Relaxed structures: In4PSb3

Biaxial strain was applied to In4PSb3 in the (0001) plane. Positive strain is tensile. Indices refer to the conventional cell of the ordered crystal (R3m). On the cubic axes of the simpler crystal in which P and Sb aren't told apart, (0001) is of the type {111}. The atoms and the rest of the lattice relaxed, so that the only stress is the imposed one.

In4PSb3 (R3m), relaxed in r2SCAN+SOC (our DFT code):
{"group": "R3m", "cell": {"a": 4.522, "c": 44.376}, "sites": [["In", "3a", 0, 0, 0.005], ["In", "3a", 0, 0, 0.2518], ["In", "3a", 0, 0, 0.4986], ["In", "3a", 0, 0, 0.7451], ["P", "3a", 0, 0, 0.0628], ["Sb", "3a", 0, 0, 0.3154], ["Sb", "3a", 0, 0, 0.5623], ["Sb", "3a", 0, 0, 0.8092]]}

In4PSb3 (R3m), -1.5% biaxial strain in the (0001) plane, relaxed in r2SCAN (our DFT code):
{"group": "R3m", "cell": {"a": 4.455, "c": 44.777}, "sites": [["In", "3a", 0, 0, 0.2546], ["In", "3a", 0, 0, 0.5011], ["In", "3a", 0, 0, 0.7479], ["In", "3a", 0, 0, 0.9947], ["P", "3a", 0, 0, 0.9375], ["Sb", "3a", 0, 0, 0.1912], ["Sb", "3a", 0, 0, 0.4381], ["Sb", "3a", 0, 0, 0.6849]]}

In4PSb3 (R3m), -1.5% biaxial strain in the (0001) plane, relaxed in PBEsol (our DFT code):
{"group": "R3m", "cell": {"a": 4.43, "c": 44.563}, "sites": [["In", "3a", 0, 0, 0.0055], ["In", "3a", 0, 0, 0.2522], ["In", "3a", 0, 0, 0.4989], ["In", "3a", 0, 0, 0.7452], ["P", "3a", 0, 0, 0.0627], ["Sb", "3a", 0, 0, 0.315], ["Sb", "3a", 0, 0, 0.5619], ["Sb", "3a", 0, 0, 0.8087]]}

In4PSb3 (R3m), -1.5% biaxial strain in the (0001) plane, relaxed in r2SCAN+SOC (our DFT code):
{"group": "R3m", "cell": {"a": 4.454, "c": 44.775}, "sites": [["In", "3a", 0, 0, 0.0054], ["In", "3a", 0, 0, 0.2522], ["In", "3a", 0, 0, 0.4989], ["In", "3a", 0, 0, 0.7453], ["P", "3a", 0, 0, 0.0625], ["Sb", "3a", 0, 0, 0.3151], ["Sb", "3a", 0, 0, 0.5619], ["Sb", "3a", 0, 0, 0.8088]]}

In4PSb3 (R3m), -1.5% biaxial strain in the (0001) plane, relaxed in HSE06 (our DFT code):
{"group": "R3m", "cell": {"a": 4.45, "c": 44.698}, "sites": [["In", "3a", 0, 0, 0.0052], ["In", "3a", 0, 0, 0.2521], ["In", "3a", 0, 0, 0.4989], ["In", "3a", 0, 0, 0.7454], ["P", "3a", 0, 0, 0.0625], ["Sb", "3a", 0, 0, 0.315], ["Sb", "3a", 0, 0, 0.562], ["Sb", "3a", 0, 0, 0.8089]]}

In4PSb3 (R3m), -1.5% biaxial strain in the (0001) plane, relaxed in LDA (CP2K):
{"group": "R3m", "cell": {"a": 4.396, "c": 44.182}, "sites": [["In", "3a", 0, 0, 0.2547], ["In", "3a", 0, 0, 0.5011], ["In", "3a", 0, 0, 0.7478], ["In", "3a", 0, 0, 0.9947], ["P", "3a", 0, 0, 0.9373], ["Sb", "3a", 0, 0, 0.1913], ["Sb", "3a", 0, 0, 0.4381], ["Sb", "3a", 0, 0, 0.685]]}

In4PSb3 (R3m), -3% biaxial strain in the (0001) plane, relaxed in r2SCAN (our DFT code):
{"group": "R3m", "cell": {"a": 4.388, "c": 45.19}, "sites": [["In", "3a", 0, 0, 0.2544], ["In", "3a", 0, 0, 0.5007], ["In", "3a", 0, 0, 0.7475], ["In", "3a", 0, 0, 0.9943], ["P", "3a", 0, 0, 0.9377], ["Sb", "3a", 0, 0, 0.1916], ["Sb", "3a", 0, 0, 0.4384], ["Sb", "3a", 0, 0, 0.6853]]}

In4PSb3 (R3m), -3% biaxial strain in the (0001) plane, relaxed in PBEsol (our DFT code):
{"group": "R3m", "cell": {"a": 4.362, "c": 44.999}, "sites": [["In", "3a", 0, 0, 0.2545], ["In", "3a", 0, 0, 0.5007], ["In", "3a", 0, 0, 0.7474], ["In", "3a", 0, 0, 0.9941], ["P", "3a", 0, 0, 0.9376], ["Sb", "3a", 0, 0, 0.1918], ["Sb", "3a", 0, 0, 0.4385], ["Sb", "3a", 0, 0, 0.6853]]}

In4PSb3 (R3m), -3% biaxial strain in the (0001) plane, relaxed in r2SCAN+SOC (our DFT code):
{"group": "R3m", "cell": {"a": 4.386, "c": 45.19}, "sites": [["In", "3a", 0, 0, 0.0057], ["In", "3a", 0, 0, 0.2525], ["In", "3a", 0, 0, 0.4993], ["In", "3a", 0, 0, 0.7456], ["P", "3a", 0, 0, 0.0623], ["Sb", "3a", 0, 0, 0.3147], ["Sb", "3a", 0, 0, 0.5615], ["Sb", "3a", 0, 0, 0.8083]]}

In4PSb3 (R3m), -3% biaxial strain in the (0001) plane, relaxed in HSE06 (our DFT code):
{"group": "R3m", "cell": {"a": 4.382, "c": 45.103}, "sites": [["In", "3a", 0, 0, 0.2543], ["In", "3a", 0, 0, 0.5007], ["In", "3a", 0, 0, 0.7475], ["In", "3a", 0, 0, 0.9944], ["P", "3a", 0, 0, 0.9377], ["Sb", "3a", 0, 0, 0.1916], ["Sb", "3a", 0, 0, 0.4384], ["Sb", "3a", 0, 0, 0.6853]]}

In4PSb3 (R3m), -3% biaxial strain in the (0001) plane, relaxed in LDA (CP2K):
{"group": "R3m", "cell": {"a": 4.329, "c": 44.623}, "sites": [["In", "3a", 0, 0, 0.0057], ["In", "3a", 0, 0, 0.2526], ["In", "3a", 0, 0, 0.4993], ["In", "3a", 0, 0, 0.7456], ["P", "3a", 0, 0, 0.0624], ["Sb", "3a", 0, 0, 0.3147], ["Sb", "3a", 0, 0, 0.5615], ["Sb", "3a", 0, 0, 0.8083]]}

In4PSb3 (R3m), -4.5% biaxial strain in the (0001) plane, relaxed in r2SCAN (our DFT code):
{"group": "R3m", "cell": {"a": 4.32, "c": 45.618}, "sites": [["In", "3a", 0, 0, 0.0061], ["In", "3a", 0, 0, 0.2529], ["In", "3a", 0, 0, 0.4996], ["In", "3a", 0, 0, 0.7459], ["P", "3a", 0, 0, 0.062], ["Sb", "3a", 0, 0, 0.3144], ["Sb", "3a", 0, 0, 0.5612], ["Sb", "3a", 0, 0, 0.8079]]}

In4PSb3 (R3m), -4.5% biaxial strain in the (0001) plane, relaxed in PBEsol (our DFT code):
{"group": "R3m", "cell": {"a": 4.295, "c": 45.468}, "sites": [["In", "3a", 0, 0, 0.0063], ["In", "3a", 0, 0, 0.253], ["In", "3a", 0, 0, 0.4997], ["In", "3a", 0, 0, 0.7458], ["P", "3a", 0, 0, 0.0621], ["Sb", "3a", 0, 0, 0.3143], ["Sb", "3a", 0, 0, 0.5611], ["Sb", "3a", 0, 0, 0.8078]]}

In4PSb3 (R3m), -4.5% biaxial strain in the (0001) plane, relaxed in r2SCAN+SOC (our DFT code):
{"group": "R3m", "cell": {"a": 4.318, "c": 45.625}, "sites": [["In", "3a", 0, 0, 0.2542], ["In", "3a", 0, 0, 0.5004], ["In", "3a", 0, 0, 0.7471], ["In", "3a", 0, 0, 0.9939], ["P", "3a", 0, 0, 0.9379], ["Sb", "3a", 0, 0, 0.1921], ["Sb", "3a", 0, 0, 0.4389], ["Sb", "3a", 0, 0, 0.6856]]}

In4PSb3 (R3m), -4.5% biaxial strain in the (0001) plane, relaxed in HSE06 (our DFT code):
{"group": "R3m", "cell": {"a": 4.314, "c": 45.525}, "sites": [["In", "3a", 0, 0, 0.006], ["In", "3a", 0, 0, 0.2529], ["In", "3a", 0, 0, 0.4996], ["In", "3a", 0, 0, 0.7459], ["P", "3a", 0, 0, 0.062], ["Sb", "3a", 0, 0, 0.3143], ["Sb", "3a", 0, 0, 0.5612], ["Sb", "3a", 0, 0, 0.808]]}

In4PSb3 (R3m), -4.5% biaxial strain in the (0001) plane, relaxed in LDA (CP2K):
{"group": "R3m", "cell": {"a": 4.262, "c": 45.102}, "sites": [["In", "3a", 0, 0, 0.2542], ["In", "3a", 0, 0, 0.5003], ["In", "3a", 0, 0, 0.747], ["In", "3a", 0, 0, 0.9938], ["P", "3a", 0, 0, 0.9379], ["Sb", "3a", 0, 0, 0.1922], ["Sb", "3a", 0, 0, 0.4389], ["Sb", "3a", 0, 0, 0.6857]]}

In4PSb3 (R3m), -4.5% biaxial strain in the (0001) plane, other dimensions held, relaxed in r2SCAN (our DFT code):
{"group": "R3m", "cell": {"a": 4.32, "c": 44.382}, "sites": [["In", "3a", 0, 0, 0.0059], ["In", "3a", 0, 0, 0.2526], ["In", "3a", 0, 0, 0.4993], ["In", "3a", 0, 0, 0.7455], ["P", "3a", 0, 0, 0.0626], ["Sb", "3a", 0, 0, 0.3147], ["Sb", "3a", 0, 0, 0.5614], ["Sb", "3a", 0, 0, 0.8081]]}

In4PSb3 (R3m), -4.5% biaxial strain in the (0001) plane, other dimensions held, relaxed in PBEsol (our DFT code):
{"group": "R3m", "cell": {"a": 4.295, "c": 44.144}, "sites": [["In", "3a", 0, 0, 0.006], ["In", "3a", 0, 0, 0.2527], ["In", "3a", 0, 0, 0.4993], ["In", "3a", 0, 0, 0.7453], ["P", "3a", 0, 0, 0.0627], ["Sb", "3a", 0, 0, 0.3147], ["Sb", "3a", 0, 0, 0.5613], ["Sb", "3a", 0, 0, 0.808]]}

In4PSb3 (R3m), -4.5% biaxial strain in the (0001) plane, other dimensions held, relaxed in r2SCAN+SOC (our DFT code):
{"group": "R3m", "cell": {"a": 4.318, "c": 44.376}, "sites": [["In", "3a", 0, 0, 0.2546], ["In", "3a", 0, 0, 0.5007], ["In", "3a", 0, 0, 0.7474], ["In", "3a", 0, 0, 0.9941], ["P", "3a", 0, 0, 0.9374], ["Sb", "3a", 0, 0, 0.1919], ["Sb", "3a", 0, 0, 0.4386], ["Sb", "3a", 0, 0, 0.6853]]}

In4PSb3 (R3m), -4.5% biaxial strain in the (0001) plane, other dimensions held, relaxed in HSE06 (our DFT code):
{"group": "R3m", "cell": {"a": 4.314, "c": 44.311}, "sites": [["In", "3a", 0, 0, 0.0058], ["In", "3a", 0, 0, 0.2525], ["In", "3a", 0, 0, 0.4993], ["In", "3a", 0, 0, 0.7456], ["P", "3a", 0, 0, 0.0625], ["Sb", "3a", 0, 0, 0.3146], ["Sb", "3a", 0, 0, 0.5614], ["Sb", "3a", 0, 0, 0.8082]]}

In4PSb3 (R3m), -4.5% biaxial strain in the (0001) plane, other dimensions held, relaxed in LDA (CP2K):
{"group": "R3m", "cell": {"a": 4.262, "c": 43.767}, "sites": [["In", "3a", 0, 0, 0.2546], ["In", "3a", 0, 0, 0.5008], ["In", "3a", 0, 0, 0.7474], ["In", "3a", 0, 0, 0.9941], ["P", "3a", 0, 0, 0.9373], ["Sb", "3a", 0, 0, 0.1919], ["Sb", "3a", 0, 0, 0.4386], ["Sb", "3a", 0, 0, 0.6853]]}
